Relaxed structures: In6P3As2Sb

Biaxial strain was applied to In6P3As2Sb in the (0001) plane. Positive strain is tensile. Indices refer to the conventional cell of the ordered crystal (P3m1). The atoms and the rest of the lattice relaxed, so that the only stress is the imposed one.

In6P3As2Sb (P3m1), -0.5% biaxial strain in the (0001) plane, relaxed in PBEsol (Quantum ESPRESSO):
{"group": "P3m1", "cell": {"a": 4.258, "c": 21.105}, "sites": [["As", "1b", "1/3", "2/3", 0.2877], ["As", "1c", "2/3", "1/3", 0.9614], ["In", "1a", 0, 0, 0.0044], ["In", "1a", 0, 0, 0.4892], ["In", "1b", "1/3", "2/3", 0.1628], ["In", "1b", "1/3", "2/3", 0.679], ["In", "1c", "2/3", "1/3", 0.3305], ["In", "1c", "2/3", "1/3", 0.8367], ["P", "1a", 0, 0, 0.1252], ["P", "1b", "1/3", "2/3", 0.799], ["P", "1c", "2/3", "1/3", 0.4516], ["Sb", "1a", 0, 0, 0.6226]]}

In6P3As2Sb (P3m1), -1% biaxial strain in the (0001) plane, relaxed in PBEsol (Quantum ESPRESSO):
{"group": "P3m1", "cell": {"a": 4.237, "c": 21.171}, "sites": [["As", "1b", "1/3", "2/3", 0.2874], ["As", "1c", "2/3", "1/3", 0.9611], ["In", "1a", 0, 0, 0.0046], ["In", "1a", 0, 0, 0.4894], ["In", "1b", "1/3", "2/3", 0.163], ["In", "1b", "1/3", "2/3", 0.6792], ["In", "1c", "2/3", "1/3", 0.3308], ["In", "1c", "2/3", "1/3", 0.8369], ["P", "1a", 0, 0, 0.125], ["P", "1b", "1/3", "2/3", 0.7987], ["P", "1c", "2/3", "1/3", 0.4514], ["Sb", "1a", 0, 0, 0.6223]]}

In6P3As2Sb (P3m1), -1.5% biaxial strain in the (0001) plane, relaxed in PBEsol (Quantum ESPRESSO):
{"group": "P3m1", "cell": {"a": 4.216, "c": 21.24}, "sites": [["As", "1b", "1/3", "2/3", 0.2872], ["As", "1c", "2/3", "1/3", 0.9609], ["In", "1a", 0, 0, 0.0049], ["In", "1a", 0, 0, 0.4896], ["In", "1b", "1/3", "2/3", 0.1632], ["In", "1b", "1/3", "2/3", 0.6796], ["In", "1c", "2/3", "1/3", 0.3309], ["In", "1c", "2/3", "1/3", 0.8372], ["P", "1a", 0, 0, 0.1248], ["P", "1b", "1/3", "2/3", 0.7986], ["P", "1c", "2/3", "1/3", 0.4512], ["Sb", "1a", 0, 0, 0.622]]}

In6P3As2Sb (P3m1), -1.5% biaxial strain in the (0001) plane, other dimensions held, relaxed in PBEsol (Quantum ESPRESSO):
{"group": "P3m1", "cell": {"a": 4.216, "c": 21.04}, "sites": [["As", "1b", "1/3", "2/3", 0.2874], ["As", "1c", "2/3", "1/3", 0.9611], ["In", "1a", 0, 0, 0.0046], ["In", "1a", 0, 0, 0.4893], ["In", "1b", "1/3", "2/3", 0.1629], ["In", "1b", "1/3", "2/3", 0.6793], ["In", "1c", "2/3", "1/3", 0.3307], ["In", "1c", "2/3", "1/3", 0.8369], ["P", "1a", 0, 0, 0.1251], ["P", "1b", "1/3", "2/3", 0.7989], ["P", "1c", "2/3", "1/3", 0.4515], ["Sb", "1a", 0, 0, 0.6221]]}
